Relaxed structures: Ga3Al3N4P2

A uniaxial stress strained Ga3Al3N4P2 along [11-20]. Positive strain is tensile. Indices refer to the conventional cell of the ordered crystal (P3m1). The atoms and the rest of the lattice relaxed, so that the only stress is the imposed one.

Ga3Al3N4P2 (P3m1), relaxed in PBEsol (VASP):
{"group": "P3m1", "cell": {"a": 3.346, "c": 16.738}, "sites": [["Al", "1b", "1/3", "2/3", 0.3431], ["Al", "1b", "1/3", "2/3", 0.6366], ["Al", "1b", "1/3", "2/3", 0.9896], ["Ga", "1c", "2/3", "1/3", 0.1962], ["Ga", "1c", "2/3", "1/3", 0.4904], ["Ga", "1c", "2/3", "1/3", 0.8435], ["N", "1b", "1/3", "2/3", 0.457], ["N", "1c", "2/3", "1/3", 0.3138], ["N", "1c", "2/3", "1/3", 0.6083], ["N", "1c", "2/3", "1/3", 0.9613], ["P", "1b", "1/3", "2/3", 0.1314], ["P", "1b", "1/3", "2/3", 0.7788]]}

Ga3Al3N4P2 (P3m1), -1.5% uniaxial strain along [11-20], relaxed in r2SCAN (VASP):
{"group": "Cm", "cell": {"a": 5.832, "b": 3.302, "c": 16.76, "beta": 90.1}, "sites": [["Al", "2a", 0.1662, 0.5, 0.343], ["Al", "2a", 0.1667, 0.5, 0.9901], ["Al", "2a", 0.1678, 0.5, 0.6375], ["Ga", "2a", 0.3339, 0, 0.1956], ["Ga", "2a", 0.3343, 0, 0.4906], ["Ga", "2a", 0.3345, 0, 0.8432], ["N", "2a", 0.1655, 0.5, 0.4564], ["N", "2a", 0.334, 0, 0.3135], ["N", "2a", 0.3344, 0, 0.9612], ["N", "2a", 0.3356, 0, 0.6085], ["P", "2a", 0.1632, 0.5, 0.1314], ["P", "2a", 0.1639, 0.5, 0.779]]}

Ga3Al3N4P2 (P3m1), -1.5% uniaxial strain along [11-20], relaxed in PBEsol (VASP):
{"group": "Cm", "cell": {"a": 5.819, "b": 3.296, "c": 16.799, "beta": 90.11}, "sites": [["Al", "2a", 0.166, 0.5, 0.3432], ["Al", "2a", 0.1669, 0.5, 0.9898], ["Al", "2a", 0.1677, 0.5, 0.6368], ["Ga", "2a", 0.3339, 0, 0.4906], ["Ga", "2a", 0.334, 0, 0.1966], ["Ga", "2a", 0.3348, 0, 0.8439], ["N", "2a", 0.1651, 0.5, 0.4567], ["N", "2a", 0.334, 0, 0.3137], ["N", "2a", 0.3348, 0, 0.9611], ["N", "2a", 0.3357, 0, 0.6081], ["P", "2a", 0.1632, 0.5, 0.1311], ["P", "2a", 0.164, 0.5, 0.7784]]}

Ga3Al3N4P2 (P3m1), -3% uniaxial strain along [11-20], relaxed in r2SCAN (VASP):
{"group": "Cm", "cell": {"a": 5.856, "b": 3.252, "c": 16.816, "beta": 90.18}, "sites": [["Al", "2a", 0.1655, 0.5, 0.3432], ["Al", "2a", 0.1671, 0.5, 0.9902], ["Al", "2a", 0.1685, 0.5, 0.6376], ["Ga", "2a", 0.3346, 0, 0.4908], ["Ga", "2a", 0.3348, 0, 0.1959], ["Ga", "2a", 0.3359, 0, 0.8435], ["N", "2a", 0.1637, 0.5, 0.4562], ["N", "2a", 0.3346, 0, 0.3133], ["N", "2a", 0.336, 0, 0.9611], ["N", "2a", 0.3375, 0, 0.6085], ["P", "2a", 0.1603, 0.5, 0.131], ["P", "2a", 0.1614, 0.5, 0.7787]]}

Ga3Al3N4P2 (P3m1), -3% uniaxial strain along [11-20], relaxed in PBEsol (VASP):
{"group": "Cm", "cell": {"a": 5.843, "b": 3.245, "c": 16.855, "beta": 90.22}, "sites": [["Al", "2a", 0.1652, 0.5, 0.3434], ["Al", "2a", 0.1671, 0.5, 0.99], ["Al", "2a", 0.1686, 0.5, 0.637], ["Ga", "2a", 0.3344, 0, 0.4908], ["Ga", "2a", 0.3348, 0, 0.1969], ["Ga", "2a", 0.3362, 0, 0.8442], ["N", "2a", 0.1635, 0.5, 0.4565], ["N", "2a", 0.3347, 0, 0.3135], ["N", "2a", 0.3364, 0, 0.961], ["N", "2a", 0.338, 0, 0.608], ["P", "2a", 0.1598, 0.5, 0.1307], ["P", "2a", 0.1613, 0.5, 0.778]]}

Ga3Al3N4P2 (P3m1), -4.5% uniaxial strain along [11-20], relaxed in r2SCAN (VASP):
{"group": "Cm", "cell": {"a": 5.874, "b": 3.201, "c": 16.879, "beta": 90.27}, "sites": [["Al", "2a", 0.1648, 0.5, 0.3435], ["Al", "2a", 0.1675, 0.5, 0.9904], ["Al", "2a", 0.1692, 0.5, 0.6378], ["Ga", "2a", 0.3347, 0, 0.491], ["Ga", "2a", 0.3357, 0, 0.1964], ["Ga", "2a", 0.3372, 0, 0.8438], ["N", "2a", 0.1618, 0.5, 0.456], ["N", "2a", 0.3353, 0, 0.3132], ["N", "2a", 0.3377, 0, 0.9609], ["N", "2a", 0.3394, 0, 0.6083], ["P", "2a", 0.1577, 0.5, 0.1306], ["P", "2a", 0.1592, 0.5, 0.7782]]}

Ga3Al3N4P2 (P3m1), -4.5% uniaxial strain along [11-20], relaxed in PBEsol (VASP):
{"group": "Cm", "cell": {"a": 5.864, "b": 3.195, "c": 16.906, "beta": 90.34}, "sites": [["Al", "2a", 0.1643, 0.5, 0.3435], ["Al", "2a", 0.1673, 0.5, 0.9903], ["Al", "2a", 0.1695, 0.5, 0.6373], ["Ga", "2a", 0.3351, 0, 0.491], ["Ga", "2a", 0.3353, 0, 0.1972], ["Ga", "2a", 0.3375, 0, 0.8445], ["N", "2a", 0.1619, 0.5, 0.4562], ["N", "2a", 0.3352, 0, 0.3133], ["N", "2a", 0.338, 0, 0.9608], ["N", "2a", 0.3403, 0, 0.6078], ["P", "2a", 0.1568, 0.5, 0.1303], ["P", "2a", 0.1589, 0.5, 0.7777]]}

Ga3Al3N4P2 (P3m1), -4.5% uniaxial strain along [11-20], other dimensions held, relaxed in r2SCAN (VASP):
{"group": "Cm", "cell": {"a": 5.806, "b": 3.201, "c": 16.715, "beta": 90.0}, "sites": [["Al", "2a", 0.1651, 0.5, 0.6567], ["Al", "2a", 0.1667, 0.5, 0.0097], ["Al", "2a", 0.1679, 0.5, 0.3624], ["Ga", "2a", 0.3345, 0, 0.5091], ["Ga", "2a", 0.3355, 0, 0.8036], ["Ga", "2a", 0.3364, 0, 0.1561], ["N", "2a", 0.1626, 0.5, 0.5438], ["N", "2a", 0.3355, 0, 0.6865], ["N", "2a", 0.3368, 0, 0.0388], ["N", "2a", 0.3381, 0, 0.3916], ["P", "2a", 0.16, 0.5, 0.8697], ["P", "2a", 0.1609, 0.5, 0.2221]]}

Ga3Al3N4P2 (P3m1), -4.5% uniaxial strain along [11-20], other dimensions held, relaxed in PBEsol (VASP):
{"group": "Cm", "cell": {"a": 5.795, "b": 3.195, "c": 16.738, "beta": 90.0}, "sites": [["Al", "2a", 0.1647, 0.5, 0.6566], ["Al", "2a", 0.1665, 0.5, 0.0099], ["Al", "2a", 0.1678, 0.5, 0.3629], ["Ga", "2a", 0.3344, 0, 0.5091], ["Ga", "2a", 0.3354, 0, 0.8027], ["Ga", "2a", 0.3368, 0, 0.1555], ["N", "2a", 0.1625, 0.5, 0.5435], ["N", "2a", 0.3355, 0, 0.6863], ["N", "2a", 0.3371, 0, 0.0389], ["N", "2a", 0.3385, 0, 0.392], ["P", "2a", 0.1597, 0.5, 0.87], ["P", "2a", 0.1612, 0.5, 0.2227]]}
